Relaxed structures: Hf3RuPd2

The outermost plane of Pd on both faces of a (110) film of Hf3RuPd2 was replaced by Cu, Rh or Pt. The film has 24 atoms in its cell. They relaxed, at the in-plane lattice that an earlier step gave it.

A (110) film of Hf3RuPd2, about 9 Å thick, relaxed in PBEsol:
24
Lattice="10.2029 0 0 0 4.5133 0 0 0 19.7698" pbc="T T F"
Hf 3.567 2.257 6.397
Hf 6.636 2.257 6.397
Ru 5.101 0 6.63
Pd 1.715 0 6.723
Pd 8.488 0 6.723
Hf 0 2.257 6.723
Hf 3.523 0 8.71
Hf 6.68 0 8.71
Pd 1.937 2.257 8.722
Ru 5.101 2.257 8.725
Pd 8.266 2.257 8.722
Hf 0 0 8.876
Hf 0 2.257 10.893
Pd 1.937 0 11.047
Ru 5.101 0 11.045
Pd 8.266 0 11.047
Hf 3.523 2.257 11.059
Hf 6.68 2.257 11.059
Hf 0 0 13.046
Pd 1.715 2.257 13.047
Pd 8.488 2.257 13.047
Ru 5.101 2.257 13.14
Hf 3.567 0 13.372
Hf 6.636 0 13.372

A (110) film of Hf3RuPd2, about 9 Å thick, relaxed in r2SCAN:
24
Lattice="10.2029 0 0 0 4.5133 0 0 0 19.7698" pbc="T T F"
Hf 3.568 2.257 6.345
Hf 6.635 2.257 6.345
Ru 5.101 0 6.606
Pd 1.709 0 6.687
Pd 8.494 0 6.687
Hf 0 2.257 6.656
Hf 3.518 0 8.698
Hf 6.685 0 8.698
Pd 1.934 2.257 8.693
Ru 5.101 2.257 8.717
Pd 8.269 2.257 8.693
Hf 0 0 8.853
Hf 0 2.257 10.916
Pd 1.934 0 11.076
Ru 5.101 0 11.053
Pd 8.269 0 11.076
Hf 3.518 2.257 11.072
Hf 6.685 2.257 11.072
Hf 0 0 13.114
Pd 1.709 2.257 13.083
Pd 8.494 2.257 13.083
Ru 5.101 2.257 13.164
Hf 3.568 0 13.425
Hf 6.635 0 13.425

A (110) film of Hf3RuPd2, about 9 Å thick, with Cu for the outermost Pd, relaxed in PBEsol:
24
Lattice="10.2029 0 0 0 4.5133 0 0 0 19.9777" pbc="T T F"
Hf 3.582 2.257 6.518
Hf 6.621 2.257 6.518
Ru 5.101 0 6.748
Cu 1.697 0 6.869
Cu 8.506 0 6.869
Hf 0 2.257 6.891
Hf 3.519 0 8.825
Hf 6.684 0 8.825
Pd 1.954 2.257 8.781
Ru 5.101 2.257 8.843
Pd 8.249 2.257 8.781
Hf 0 0 8.986
Hf 0 2.257 10.991
Ru 5.101 0 11.134
Pd 1.954 0 11.197
Pd 8.249 0 11.197
Hf 3.519 2.257 11.153
Hf 6.684 2.257 11.153
Hf 0 0 13.086
Cu 1.697 2.257 13.109
Cu 8.506 2.257 13.109
Ru 5.101 2.257 13.23
Hf 3.582 0 13.46
Hf 6.621 0 13.46

A (110) film of Hf3RuPd2, about 9 Å thick, with Cu for the outermost Pd, relaxed in r2SCAN:
24
Lattice="10.2029 0 0 0 4.5133 0 0 0 19.9777" pbc="T T F"
Hf 3.58 2.257 6.462
Hf 6.623 2.257 6.462
Ru 5.101 0 6.727
Cu 1.699 0 6.821
Cu 8.504 0 6.821
Hf 0 2.257 6.785
Pd 1.943 2.257 8.707
Pd 8.259 2.257 8.707
Hf 3.509 0 8.818
Hf 6.694 0 8.818
Ru 5.101 2.257 8.835
Hf 0 0 8.935
Hf 0 2.257 11.043
Ru 5.101 0 11.143
Hf 3.509 2.257 11.16
Hf 6.694 2.257 11.16
Pd 1.943 0 11.271
Pd 8.259 0 11.271
Hf 0 0 13.193
Cu 1.699 2.257 13.156
Cu 8.504 2.257 13.156
Ru 5.101 2.257 13.251
Hf 3.58 0 13.516
Hf 6.623 0 13.516

A (110) film of Hf3RuPd2, about 9 Å thick, with Rh for the outermost Pd, relaxed in PBEsol:
24
Lattice="10.2029 0 0 0 4.5133 0 0 0 19.9777" pbc="T T F"
Hf 3.511 2.257 6.527
Hf 6.692 2.257 6.527
Hf 0 2.257 6.621
Ru 5.101 0 6.754
Rh 1.667 0 6.872
Rh 8.536 0 6.872
Hf 3.497 0 8.812
Hf 6.706 0 8.812
Pd 1.822 2.257 8.84
Ru 5.101 2.257 8.834
Pd 8.381 2.257 8.84
Hf 0 0 8.867
Pd 1.822 0 11.138
Ru 5.101 0 11.144
Pd 8.381 0 11.138
Hf 0 2.257 11.11
Hf 3.497 2.257 11.166
Hf 6.706 2.257 11.166
Rh 1.667 2.257 13.106
Rh 8.536 2.257 13.106
Ru 5.101 2.257 13.223
Hf 0 0 13.357
Hf 3.511 0 13.451
Hf 6.692 0 13.451

A (110) film of Hf3RuPd2, about 9 Å thick, with Rh for the outermost Pd, relaxed in r2SCAN:
24
Lattice="10.2029 0 0 0 4.5133 0 0 0 19.9777" pbc="T T F"
Hf 3.51 2.257 6.475
Hf 6.693 2.257 6.475
Hf 0 2.257 6.56
Ru 5.101 0 6.723
Rh 1.658 0 6.829
Rh 8.545 0 6.829
Hf 0 0 8.845
Hf 3.495 0 8.796
Hf 6.708 0 8.796
Pd 1.82 2.257 8.828
Ru 5.101 2.257 8.827
Pd 8.383 2.257 8.828
Hf 0 2.257 11.133
Pd 1.82 0 11.15
Ru 5.101 0 11.151
Pd 8.383 0 11.15
Hf 3.495 2.257 11.182
Hf 6.708 2.257 11.182
Rh 1.658 2.257 13.149
Rh 8.545 2.257 13.149
Ru 5.101 2.257 13.255
Hf 0 0 13.418
Hf 3.51 0 13.503
Hf 6.693 0 13.503

A (110) film of Hf3RuPd2, about 9 Å thick, with Pt for the outermost Pd, relaxed in PBEsol:
24
Lattice="10.2029 0 0 0 4.5133 0 0 0 19.9777" pbc="T T F"
Hf 3.534 2.257 6.5
Hf 6.668 2.257 6.5
Ru 5.101 0 6.737
Hf 0 2.257 6.713
Pt 1.724 0 6.845
Pt 8.479 0 6.845
Hf 3.525 0 8.813
Hf 6.678 0 8.813
Ru 5.101 2.257 8.823
Hf 0 0 8.93
Pd 1.908 2.257 8.851
Pd 8.295 2.257 8.851
Hf 0 2.257 11.048
Pd 1.908 0 11.127
Pd 8.295 0 11.127
Ru 5.101 0 11.155
Hf 3.525 2.257 11.164
Hf 6.678 2.257 11.164
Pt 1.724 2.257 13.133
Pt 8.479 2.257 13.133
Ru 5.101 2.257 13.241
Hf 0 0 13.265
Hf 3.534 0 13.477
Hf 6.668 0 13.477

A (110) film of Hf3RuPd2, about 9 Å thick, with Pt for the outermost Pd, relaxed in r2SCAN:
24
Lattice="10.2029 0 0 0 4.5133 0 0 0 19.9777" pbc="T T F"
Hf 3.535 2.257 6.451
Hf 6.668 2.257 6.451
Hf 0 2.257 6.603
Ru 5.101 0 6.717
Pt 1.716 0 6.805
Pt 8.487 0 6.805
Hf 3.517 0 8.803
Hf 6.686 0 8.803
Pd 1.881 2.257 8.827
Ru 5.101 2.257 8.818
Pd 8.322 2.257 8.827
Hf 0 0 8.885
Hf 0 2.257 11.093
Pd 1.881 0 11.15
Ru 5.101 0 11.16
Pd 8.322 0 11.15
Hf 3.517 2.257 11.175
Hf 6.686 2.257 11.175
Pt 1.716 2.257 13.173
Pt 8.487 2.257 13.173
Ru 5.101 2.257 13.26
Hf 0 0 13.375
Hf 3.535 0 13.527
Hf 6.668 0 13.527
